Rb2CdSnBr6 (P4/mmm)

Rb2CdSnBr6 was modelled from Cs2PbSnI6 (P4/mmm; itself made from CsPbI3 by substitution) by replacing Cs by Rb, then replacing I by Br, then replacing Pb by Cd.

How was it computed?
Structure relaxed by PBE in the program VASP. Relaxed separately: the machine-learned potential PET-OMat-S.

Computing times, on virtual CPUs of a shared server
Method | k-points | One run
PBE (VASP) | 5×5×3 | 3.9 min on 1 CPU
PET-OMat-S | n/a | under 1 s on 1 CPU
One run is the wall time to compute the 10-atom cell from scratch, at fixed geometry with those k-points, plus any analysis of its bands, orbitals and charges, which differs between methods.

A machine-learned potential finds that this structure, once disturbed, distorts and gains at least 26 meV per atom. The density of states is a broadened average over interpolated bands, and can be 20% or more from the value at the Fermi level itself. The formation energy's elemental references include the Br2 molecule.

Where are the atoms?
The crystal is tetragonal (P4/mmm). Its primitive cell in extended XYZ format, in Å:
10
Lattice="5.7569 0 0 0 5.7569 0 0 0 11.3595" pbc="T T T"
Sn 0 0 5.68
Br 0 0 2.716
Br 0 2.878 0
Br 2.878 0 0
Br 0 0 8.644
Br 0 2.878 5.68
Br 2.878 0 5.68
Rb 2.878 2.878 2.605
Rb 2.878 2.878 8.754
Cd 0 0 0

What does the calculation predict?
Method | Formation energy (eV/atom) | Volume per atom (Å³) | Density of states at E_F (states/eV per atom)
PBE | −1.276 | 37.65 | 0.01
PET-OMat-S | −1.321 | 37.74 | n/a

It has no band gap in PBE.

What is known of its stability?
At 0 K, PET-OMat-S finds a vibration that is very soft or unstable.